Relaxed structures: GeSiO4

In GeSiO4, one Ge atom in 6 was replaced by Sb or Bi. All runs used one cell of 36 atoms, in which the atoms and the lattice relaxed.

GeSiO4 (C2), relaxed in PBEsol:
{"group": "C2", "cell": {"a": 8.911, "b": 5.044, "c": 8.42, "beta": 90.91}, "sites": [["Ge", "4c", 0.1653, 0.4739, 0.5651], ["O", "2a", 0, 0.4373, 0], ["O", "2b", 0, 0.3149, 0.5], ["O", "4c", 0.156, 0.616, 0.7532], ["O", "4c", 0.1946, 0.7303, 0.4283], ["O", "4c", 0.2219, 0.778, 0.0414], ["Si", "4c", 0.1641, 0.5257, 0.9388]]}

Sb substituting for Ge in GeSiO4 (C2), 1 in 6, spin-polarized, relaxed in PBEsol:
36
Lattice="-0.1203 0.0807 -8.5542 -4.3815 -7.5398 0.0112 -4.508 7.6138 -0.1354" pbc="T T T"
O -7.137 -0.954 -8.384
Si -6.183 0.349 -8.286
O -2.66 -3.58 -8.227
O -2.716 1.514 -8.086
Si -6.058 -4.784 -8.009
Si -1.635 -2.343 -8.008
O -6.273 0.937 -6.76
O -5.893 -4.38 -6.438
O -1.452 -1.936 -6.443
Sb -5.621 -0.003 -5.105
O -7.069 -1.287 -4.954
Ge -5.909 5.001 -4.973
O -2.713 -3.768 -4.853
Ge -1.522 2.393 -4.88
O -2.744 1.119 -4.812
O -4.438 4.166 -4.49
O -4.413 -5.923 -4.356
Ge -7.488 2.512 -3.883
O -4.374 -0.931 -3.796
O -6.187 1.339 -3.827
Ge -2.99 4.943 -3.84
O -6.159 -3.854 -3.717
O -1.528 -1.305 -3.669
Ge -2.827 -0.133 -3.558
O -3.146 -4.382 -2.16
O -7.483 -1.967 -2.213
O -2.77 0.667 -2.01
O -6.567 1.462 -0.7
Si -3.06 -4.877 -0.612
Si -3.095 5.181 -0.649
Si -3.012 0.184 -0.473
O -6.477 -3.586 -0.288
O -2.091 -1.113 -0.202
O -4.559 -0.187 -0.154
O -4.593 4.755 -0.206
O -4.519 -5.336 -0.076

Sb substituting for Ge in GeSiO4 (C2), 1 in 6, spin-polarized, relaxed in r2SCAN:
36
Lattice="-0.1345 0.0911 -8.5322 -4.3733 -7.5155 0.0132 -4.4862 7.5816 -0.1523" pbc="T T T"
O -7.144 -0.934 -8.387
Si -6.19 0.359 -8.27
O -2.682 -3.543 -8.221
O -2.725 1.531 -8.07
Si -6.054 -4.755 -7.992
Si -1.655 -2.32 -7.987
O -6.293 0.923 -6.744
O -5.864 -4.382 -6.425
O -1.466 -1.932 -6.426
Sb -5.594 -0.026 -5.128
Ge -5.891 4.981 -4.98
O -7.038 -1.285 -4.936
Ge -1.504 2.38 -4.873
O -2.699 -3.76 -4.835
O -2.721 1.118 -4.787
O -4.42 4.167 -4.501
O -4.395 -5.901 -4.344
O -6.151 1.325 -3.873
Ge -7.447 2.486 -3.901
O -4.381 -0.902 -3.775
Ge -2.977 4.922 -3.841
O -6.144 -3.842 -3.727
O -1.556 -1.306 -3.662
Ge -2.832 -0.126 -3.542
O -3.124 -4.386 -2.167
O -7.47 -1.985 -2.216
O -2.778 0.659 -1.998
O -6.54 1.464 -0.698
Si -3.089 5.162 -0.657
Si -3.056 -4.854 -0.619
Si -3.011 0.19 -0.464
O -6.463 -3.565 -0.273
O -2.088 -1.096 -0.19
O -4.582 4.738 -0.219
O -4.515 -5.312 -0.1
O -4.55 -0.18 -0.139

Bi substituting for Ge in GeSiO4 (C2), 1 in 6, spin-polarized, relaxed in PBEsol:
36
Lattice="0.1433 0.0195 -8.5722 -4.4234 -7.622 0.0951 -4.5913 7.7205 0.0591" pbc="T T T"
O -4.43 -5.063 -8.404
O -6.625 -1.141 -8.164
Si -5.894 0.309 -8.233
O -2.292 1.316 -8.056
O -6.69 3.859 -8.118
Si -1.373 -2.427 -7.992
Si -1.51 2.731 -7.941
O -5.661 0.903 -6.734
O -1.165 -2.088 -6.418
O -5.905 -4.451 -6.277
O -7.224 -1.473 -4.792
Bi -5.754 0.015 -4.808
O -2.643 1.11 -4.761
Ge -1.463 2.416 -4.802
O -2.685 -3.759 -4.739
Ge -5.878 5.012 -4.74
O -4.351 -5.933 -4.257
O -4.493 4.089 -4.165
O -4.175 -1.019 -3.834
O -1.346 -1.335 -3.704
Ge -3.002 4.903 -3.672
Ge -2.964 -5.068 -3.595
Ge -2.658 -0.184 -3.555
O -6.18 -3.952 -3.518
O -6.239 1.506 -3.421
O -3.235 -4.369 -2.015
O -7.43 -1.975 -2
O -2.504 0.56 -1.983
Si -3.107 -4.928 -0.487
Si -3.008 0.162 -0.486
O -6.979 1.342 -0.461
Si -7.536 -2.33 -0.417
O -4.625 0.128 -0.444
O -2.428 3.86 -0.201
O -2.451 -1.296 -0.068
O -4.67 5.245 -0.093

Bi substituting for Ge in GeSiO4 (C2), 1 in 6, spin-polarized, relaxed in r2SCAN:
36
Lattice="0.0348 0.0281 -8.5554 -4.3224 -7.5295 0.0484 -4.5405 7.6578 -0.0061" pbc="T T T"
O -2.637 -1.265 -8.445
Si -6.055 0.403 -8.289
O -6.684 3.836 -8.267
O -6.635 -1.104 -8.232
Si -1.521 -2.356 -8.012
O -2.344 1.31 -8.004
Si -1.692 2.783 -7.927
O -5.986 1.031 -6.787
O -5.654 5.542 -6.473
O -5.832 -4.405 -6.304
Bi -5.456 0.012 -4.979
Ge -5.734 4.94 -4.854
O -2.553 -3.799 -4.829
O -6.963 -1.383 -4.84
Ge -1.447 2.35 -4.801
O -2.632 1.055 -4.672
O -4.252 -5.932 -4.335
O -4.331 4.069 -4.284
O -1.276 -1.365 -3.742
O -4.117 -1.055 -3.672
Ge -7.383 2.554 -3.708
Ge -2.871 4.88 -3.722
O -5.997 -3.915 -3.582
O -6.1 1.389 -3.592
Ge -2.581 -0.251 -3.475
O -3.073 -4.34 -2.153
O -7.211 -1.985 -2.078
O -2.398 0.445 -1.897
Si -3.115 -4.811 -0.604
Si -3.178 5.291 -0.562
O -7.107 1.328 -0.544
Si -3.035 0.184 -0.429
O -4.638 0.348 -0.446
O -4.766 5.464 -0.347
O -4.626 -4.741 -0.063
O -2.721 3.826 -0.056
